Relaxed structures: VCo3

Biaxial strain was applied to VCo3 in the (10-10) plane. Positive strain is tensile. The atoms and the rest of the lattice relaxed, so that the only stress is the imposed one.

VCo3 (P63/mmc), relaxed in r2SCAN:
{"group": "P6_3/mmc", "cell": {"a": 4.924, "c": 12.002}, "sites": [["Co", "6h", 0.0092, 0.5046, 0.75], ["Co", "12k", 0.1661, 0.3322, 0.5825], ["V", "2b", 0, 0, 0.25], ["V", "4f", "1/3", "2/3", 0.0888]]}

VCo3 (P63/mmc), relaxed in r2SCAN+rVV10:
{"group": "P6_3/mmc", "cell": {"a": 4.91, "c": 11.969}, "sites": [["Co", "6h", 0.0092, 0.5046, 0.75], ["Co", "12k", 0.1661, 0.3322, 0.5825], ["V", "2b", 0, 0, 0.25], ["V", "4f", "1/3", "2/3", 0.0887]]}

VCo3 (P63/mmc), relaxed in HSE06:
{"group": "P6_3/mmc", "cell": {"a": 4.896, "c": 11.945}, "sites": [["Co", "6h", 0.0065, 0.5032, 0.75], ["Co", "12k", 0.1665, 0.3329, 0.582], ["V", "2b", 0, 0, 0.25], ["V", "4f", "1/3", "2/3", 0.0888]]}

VCo3 (P63/mmc), -1% biaxial strain in the (10-10) plane, relaxed in r2SCAN:
{"group": "Cmcm", "cell": {"a": 4.874, "b": 8.582, "c": 11.882}, "sites": [["Co", "4c", 0, 0.4971, 0.25], ["Co", "8f", 0, 0.1668, 0.0825], ["Co", "8g", 0.2434, 0.254, 0.25], ["Co", "16h", 0.2491, 0.0824, 0.5826], ["V", "4c", 0, 0.002, 0.25], ["V", "8f", 0, 0.3327, 0.5887]]}

VCo3 (P63/mmc), -1% biaxial strain in the (10-10) plane, relaxed in PBEsol:
{"group": "Cmcm", "cell": {"a": 4.861, "b": 8.559, "c": 11.846}, "sites": [["Co", "4c", 0, 0.497, 0.25], ["Co", "8f", 0, 0.1667, 0.0826], ["Co", "8g", 0.2434, 0.254, 0.25], ["Co", "16h", 0.249, 0.0823, 0.5827], ["V", "4c", 0, 0.0019, 0.25], ["V", "8f", 0, 0.3327, 0.5889]]}

VCo3 (P63/mmc), -1% biaxial strain in the (10-10) plane, relaxed in r2SCAN+rVV10:
{"group": "Cmcm", "cell": {"a": 4.861, "b": 8.559, "c": 11.849}, "sites": [["Co", "4c", 0, 0.4971, 0.25], ["Co", "8f", 0, 0.1668, 0.0826], ["Co", "8g", 0.2434, 0.254, 0.25], ["Co", "16h", 0.2491, 0.0824, 0.5826], ["V", "4c", 0, 0.002, 0.25], ["V", "8f", 0, 0.3327, 0.5886]]}

VCo3 (P63/mmc), -1% biaxial strain in the (10-10) plane, relaxed in HSE06:
{"group": "Cmcm", "cell": {"a": 4.847, "b": 8.534, "c": 11.823}, "sites": [["Co", "4c", 0, 0.4983, 0.25], ["Co", "8f", 0, 0.1671, 0.0821], ["Co", "8g", 0.2452, 0.253, 0.25], ["Co", "16h", 0.2497, 0.0826, 0.5821], ["V", "4c", 0, 0.0015, 0.25], ["V", "8f", 0, 0.3328, 0.5887]]}

VCo3 (P63/mmc), -2% biaxial strain in the (10-10) plane, relaxed in r2SCAN:
{"group": "Cmcm", "cell": {"a": 4.825, "b": 8.64, "c": 11.762}, "sites": [["Co", "4c", 0, 0.4987, 0.25], ["Co", "8f", 0, 0.1675, 0.0826], ["Co", "8g", 0.2436, 0.2558, 0.25], ["Co", "16h", 0.2491, 0.0816, 0.5827], ["V", "4c", 0, 0.004, 0.25], ["V", "8f", 0, 0.3321, 0.5885]]}

VCo3 (P63/mmc), -2% biaxial strain in the (10-10) plane, relaxed in PBEsol:
{"group": "Cmcm", "cell": {"a": 4.812, "b": 8.617, "c": 11.727}, "sites": [["Co", "4c", 0, 0.4986, 0.25], ["Co", "8f", 0, 0.1674, 0.0826], ["Co", "8g", 0.2436, 0.2558, 0.25], ["Co", "16h", 0.249, 0.0816, 0.5828], ["V", "4c", 0, 0.004, 0.25], ["V", "8f", 0, 0.332, 0.5887]]}

VCo3 (P63/mmc), -2% biaxial strain in the (10-10) plane, relaxed in r2SCAN+rVV10:
{"group": "Cmcm", "cell": {"a": 4.812, "b": 8.616, "c": 11.73}, "sites": [["Co", "4c", 0, 0.4988, 0.25], ["Co", "8f", 0, 0.1675, 0.0826], ["Co", "8g", 0.2436, 0.2558, 0.25], ["Co", "16h", 0.2491, 0.0816, 0.5827], ["V", "4c", 0, 0.0041, 0.25], ["V", "8f", 0, 0.3321, 0.5884]]}

VCo3 (P63/mmc), -2% biaxial strain in the (10-10) plane, relaxed in HSE06:
{"group": "Cmcm", "cell": {"a": 4.799, "b": 8.591, "c": 11.704}, "sites": [["Co", "4c", 0, 0.4999, 0.75], ["Co", "8f", 0, 0.1677, 0.0821], ["Co", "8g", 0.2451, 0.2545, 0.25], ["Co", "16h", 0.2497, 0.0819, 0.5822], ["V", "4c", 0, 0.0031, 0.25], ["V", "8f", 0, 0.3322, 0.5886]]}

VCo3 (P63/mmc), -3% biaxial strain in the (10-10) plane, relaxed in r2SCAN:
{"group": "Cmcm", "cell": {"a": 4.776, "b": 8.701, "c": 11.642}, "sites": [["Co", "4c", 0, 0.4995, 0.75], ["Co", "8f", 0, 0.1682, 0.0826], ["Co", "8g", 0.2438, 0.2576, 0.25], ["Co", "16h", 0.249, 0.0809, 0.5828], ["V", "4c", 0, 0.0062, 0.25], ["V", "8f", 0, 0.3314, 0.5884]]}

VCo3 (P63/mmc), -3% biaxial strain in the (10-10) plane, relaxed in PBEsol:
{"group": "Cmcm", "cell": {"a": 4.762, "b": 8.679, "c": 11.607}, "sites": [["Co", "4c", 0, 0.4997, 0.75], ["Co", "8f", 0, 0.1682, 0.0826], ["Co", "8g", 0.2439, 0.2577, 0.25], ["Co", "16h", 0.249, 0.0809, 0.5828], ["V", "4c", 0, 0.0062, 0.25], ["V", "8f", 0, 0.3313, 0.5886]]}

VCo3 (P63/mmc), -3% biaxial strain in the (10-10) plane, relaxed in r2SCAN+rVV10:
{"group": "Cmcm", "cell": {"a": 4.763, "b": 8.677, "c": 11.61}, "sites": [["Co", "4c", 0, 0.4995, 0.75], ["Co", "8f", 0, 0.1682, 0.0826], ["Co", "8g", 0.2438, 0.2577, 0.25], ["Co", "16h", 0.2491, 0.0809, 0.5828], ["V", "4c", 0, 0.0063, 0.25], ["V", "8f", 0, 0.3314, 0.5883]]}

VCo3 (P63/mmc), -3% biaxial strain in the (10-10) plane, relaxed in HSE06:
{"group": "Cmcm", "cell": {"a": 4.75, "b": 8.652, "c": 11.584}, "sites": [["Co", "4c", 0, 0.498, 0.75], ["Co", "8f", 0, 0.1683, 0.0821], ["Co", "8g", 0.2451, 0.2562, 0.25], ["Co", "16h", 0.2496, 0.0812, 0.5823], ["V", "4c", 0, 0.0049, 0.25], ["V", "8f", 0, 0.3316, 0.5884]]}

VCo3 (P63/mmc), -3% biaxial strain in the (10-10) plane, other dimensions held, relaxed in r2SCAN:
{"group": "Cmcm", "cell": {"a": 4.776, "b": 8.528, "c": 11.642}, "sites": [["Co", "4c", 0, 0.4988, 0.25], ["Co", "8f", 0, 0.1674, 0.0826], ["Co", "8g", 0.2437, 0.2556, 0.25], ["Co", "16h", 0.2491, 0.0818, 0.5827], ["V", "4c", 0, 0.0038, 0.25], ["V", "8f", 0, 0.3321, 0.5883]]}

VCo3 (P63/mmc), -3% biaxial strain in the (10-10) plane, other dimensions held, relaxed in PBEsol:
{"group": "Cmcm", "cell": {"a": 4.762, "b": 8.504, "c": 11.607}, "sites": [["Co", "4c", 0, 0.4987, 0.25], ["Co", "8f", 0, 0.1674, 0.0827], ["Co", "8g", 0.2438, 0.2555, 0.25], ["Co", "16h", 0.2491, 0.0817, 0.5828], ["V", "4c", 0, 0.0037, 0.25], ["V", "8f", 0, 0.332, 0.5884]]}

VCo3 (P63/mmc), -3% biaxial strain in the (10-10) plane, other dimensions held, relaxed in r2SCAN+rVV10:
{"group": "Cmcm", "cell": {"a": 4.763, "b": 8.504, "c": 11.61}, "sites": [["Co", "4c", 0, 0.4988, 0.25], ["Co", "8f", 0, 0.1674, 0.0826], ["Co", "8g", 0.2438, 0.2556, 0.25], ["Co", "16h", 0.2491, 0.0818, 0.5827], ["V", "4c", 0, 0.0038, 0.25], ["V", "8f", 0, 0.3321, 0.5882]]}

VCo3 (P63/mmc), -3% biaxial strain in the (10-10) plane, other dimensions held, relaxed in HSE06:
{"group": "Cmcm", "cell": {"a": 4.75, "b": 8.481, "c": 11.584}, "sites": [["Co", "4c", 0, 0.5, 0.75], ["Co", "8f", 0, 0.1675, 0.0822], ["Co", "8g", 0.245, 0.2545, 0.25], ["Co", "16h", 0.2497, 0.082, 0.5823], ["V", "4c", 0, 0.003, 0.25], ["V", "8f", 0, 0.3322, 0.5883]]}
